Relaxed structures: In2Ga4Te3S3

Shear strain was applied to In2Ga4Te3S3 between [010] and [001]. The strain is the decrease of the right angle between them, in hundredths of a radian. Indices refer to the conventional cell of the ordered crystal (Cm). Only the atoms relaxed in the strained cells.

In2Ga4Te3S3 (Cm), relaxed in r2SCAN+D3(BJ) (VASP):
{"group": "Cm", "cell": {"a": 16.804, "b": 3.931, "c": 10.164, "beta": 105.1}, "sites": [["Ga", "2a", 0.0461, 0.5, 0.1113], ["Ga", "2a", 0.2488, 0, 0.275], ["Ga", "2a", 0.2534, 0.5, 0.7013], ["Ga", "2a", 0.418, 0, 0.93], ["In", "2a", 0.1474, 0, 0.4272], ["In", "2a", 0.3673, 0.5, 0.5706], ["S", "2a", 0.0501, 0.5, 0.3423], ["S", "2a", 0.1694, 0, 0.6821], ["S", "2a", 0.333, 0.5, 0.9249], ["Te", "2a", 0.1347, 0, 0.0399], ["Te", "2a", 0.3545, 0.5, 0.2883], ["Te", "2a", 0.4773, 0, 0.707]]}

In2Ga4Te3S3 (Cm), relaxed in rev-vdW-DF2 (Quantum ESPRESSO):
{"group": "Cm", "cell": {"a": 16.644, "b": 3.969, "c": 10.146, "beta": 103.98}, "sites": [["Ga", "2a", 0.0461, 0.5, 0.1116], ["Ga", "2a", 0.25, 0, 0.2723], ["Ga", "2a", 0.2526, 0.5, 0.7025], ["Ga", "2a", 0.417, 0, 0.931], ["In", "2a", 0.1468, 0, 0.4283], ["In", "2a", 0.3692, 0.5, 0.5696], ["S", "2a", 0.0481, 0.5, 0.3447], ["S", "2a", 0.1665, 0, 0.6843], ["S", "2a", 0.3301, 0.5, 0.9286], ["Te", "2a", 0.1361, 0, 0.0359], ["Te", "2a", 0.3578, 0.5, 0.2853], ["Te", "2a", 0.4798, 0, 0.7059]]}

In2Ga4Te3S3 (Cm), relaxed in optB88-vdW (SIESTA):
{"group": "Cm", "cell": {"a": 16.93, "b": 4.033, "c": 10.303, "beta": 103.85}, "sites": [["Ga", "2a", 0.0466, 0.5, 0.1099], ["Ga", "2a", 0.2487, 0, 0.274], ["Ga", "2a", 0.2536, 0.5, 0.7023], ["Ga", "2a", 0.4179, 0, 0.9305], ["In", "2a", 0.145, 0, 0.4277], ["In", "2a", 0.3703, 0.5, 0.5716], ["S", "2a", 0.0469, 0.5, 0.3433], ["S", "2a", 0.1673, 0, 0.684], ["S", "2a", 0.3308, 0.5, 0.9289], ["Te", "2a", 0.1369, 0, 0.0366], ["Te", "2a", 0.3559, 0.5, 0.2873], ["Te", "2a", 0.4801, 0, 0.7039]]}

In2Ga4Te3S3 (Cm), +2.25% shear strain between [010] and [001], relaxed in r2SCAN+D3(BJ) (VASP) (doubtful):
12
Lattice="-3.9299 -0.0446 0.0004 1.9424 -2.0798 8.1274 0.1132 10.1571 -0.0953" pbc="T T T"
Ga -1.94 0.914 0.74
S -1.927 3.244 0.782
Te 0.036 -0.163 2.188
In 0.037 3.72 2.356
S 0.048 6.218 2.684
Ga 0.041 1.746 4.021
Ga -1.911 6.038 4.049
S -1.913 7.974 5.325
Te -1.919 1.414 5.739
In -1.907 4.229 5.914
Ga 0.059 7.69 6.707
Te 0.05 5.173 7.691

In2Ga4Te3S3 (Cm), +2.25% shear strain between [010] and [001], relaxed in rev-vdW-DF2 (Quantum ESPRESSO):
12
Lattice="-3.969 -0.0446 0 1.9617 -1.9947 8.0738 0.1143 10.1457 0.0087" pbc="T T T"
Ga -1.959 0.923 0.746
S -1.947 3.281 0.778
Te 0.036 -0.184 2.199
In 0.037 3.754 2.372
S 0.05 6.272 2.695
Ga 0.037 1.758 4.038
Ga -1.929 6.085 4.085
S -1.928 8.066 5.339
Te -1.942 1.429 5.779
In -1.927 4.266 5.967
Ga 0.065 7.763 6.742
Te 0.049 5.225 7.754

In2Ga4Te3S3 (Cm), +2.25% shear strain between [010] and [001], relaxed in optB88-vdW (SIESTA):
12
Lattice="-4.0334 -0.0453 -0.0001 1.9935 -2.0139 8.2126 0.1162 10.3001 0.0226" pbc="T T T"
Ga -1.992 0.921 0.768
S -1.978 3.324 0.776
Te 0.036 -0.182 2.248
In 0.038 3.817 2.388
S 0.049 6.366 2.765
Ga 0.042 1.809 4.087
Ga -1.963 6.179 4.183
S -1.961 8.197 5.457
Te -1.97 1.485 5.848
In -1.958 4.356 6.098
Ga 0.064 7.881 6.889
Te 0.051 5.293 7.904

In2Ga4Te3S3 (Cm), +4.5% shear strain between [010] and [001], relaxed in r2SCAN+D3(BJ) (VASP) (doubtful):
12
Lattice="-3.9299 -0.0893 0.0008 1.9198 -2.0575 8.1271 0.2263 10.1571 -0.0953" pbc="T T T"
Ga -1.918 0.89 0.74
S -1.891 3.221 0.782
Te 0.07 -0.163 2.189
In 0.073 3.72 2.356
S 0.093 6.218 2.685
Ga 0.084 1.746 4.021
Ga -1.862 6.017 4.049
S -1.857 7.953 5.325
Te -1.871 1.392 5.739
In -1.849 4.207 5.913
Ga 0.126 7.69 6.706
Te 0.101 5.172 7.69

In2Ga4Te3S3 (Cm), +4.5% shear strain between [010] and [001], relaxed in rev-vdW-DF2 (Quantum ESPRESSO):
12
Lattice="-3.969 -0.0892 -0.0001 1.9389 -1.9725 8.0738 0.2286 10.1457 0.0087" pbc="T T T"
Ga -1.936 0.899 0.748
S -1.906 3.257 0.776
Te 0.071 -0.185 2.201
In 0.077 3.756 2.37
S 0.096 6.274 2.695
Ga 0.088 1.759 4.036
Ga -1.88 6.065 4.085
S -1.878 8.044 5.341
Te -1.888 1.407 5.777
In -1.87 4.245 5.966
Ga 0.12 7.761 6.745
Te 0.098 5.223 7.754

In2Ga4Te3S3 (Cm), +4.5% shear strain between [010] and [001], relaxed in optB88-vdW (SIESTA):
12
Lattice="-4.0334 -0.0905 -0.0002 1.9704 -1.9913 8.2126 0.2323 10.3001 0.0226" pbc="T T T"
Ga -1.968 0.896 0.769
S -1.941 3.3 0.775
Te 0.072 -0.181 2.253
In 0.075 3.818 2.387
S 0.098 6.367 2.765
Ga 0.086 1.811 4.088
Ga -1.907 6.157 4.183
S -1.906 8.175 5.457
Te -1.921 1.461 5.847
In -1.899 4.332 6.096
Ga 0.126 7.882 6.889
Te 0.102 5.293 7.901

In2Ga4Te3S3 (Cm), +6.75% shear strain between [010] and [001], relaxed in r2SCAN+D3(BJ) (VASP) (doubtful):
12
Lattice="-3.9299 -0.1339 0.0013 1.8972 -2.0351 8.1269 0.3395 10.1571 -0.0953" pbc="T T T"
Ga -1.897 0.864 0.744
S -1.85 3.195 0.779
Te 0.104 -0.165 2.194
In 0.113 3.722 2.353
S 0.139 6.222 2.684
Ga 0.134 1.75 4.02
Ga -1.812 5.999 4.049
S -1.811 7.932 5.329
Te -1.816 1.37 5.737
In -1.789 4.186 5.909
Ga 0.176 7.688 6.711
Te 0.152 5.167 7.688

In2Ga4Te3S3 (Cm), +6.75% shear strain between [010] and [001], relaxed in rev-vdW-DF2 (Quantum ESPRESSO):
12
Lattice="-3.969 -0.1338 -0.0001 1.9161 -1.9502 8.0738 0.3429 10.1457 0.0087" pbc="T T T"
Ga -1.912 0.873 0.751
S -1.867 3.232 0.777
Te 0.107 -0.188 2.204
In 0.115 3.755 2.371
S 0.142 6.275 2.693
Ga 0.132 1.758 4.038
Ga -1.829 6.047 4.082
S -1.823 8.025 5.343
Te -1.84 1.385 5.778
In -1.812 4.224 5.961
Ga 0.182 7.763 6.746
Te 0.147 5.221 7.751

In2Ga4Te3S3 (Cm), +6.75% shear strain between [010] and [001], relaxed in optB88-vdW (SIESTA):
12
Lattice="-4.0334 -0.1358 -0.0003 1.9472 -1.9687 8.2127 0.3485 10.3001 0.0226" pbc="T T T"
Ga -1.938 0.869 0.773
S -1.901 3.274 0.772
Te 0.112 -0.185 2.256
In 0.114 3.82 2.383
S 0.147 6.37 2.765
Ga 0.125 1.814 4.085
Ga -1.853 6.138 4.183
S -1.852 8.154 5.462
Te -1.877 1.44 5.843
In -1.841 4.31 6.093
Ga 0.186 7.881 6.894
Te 0.152 5.288 7.9
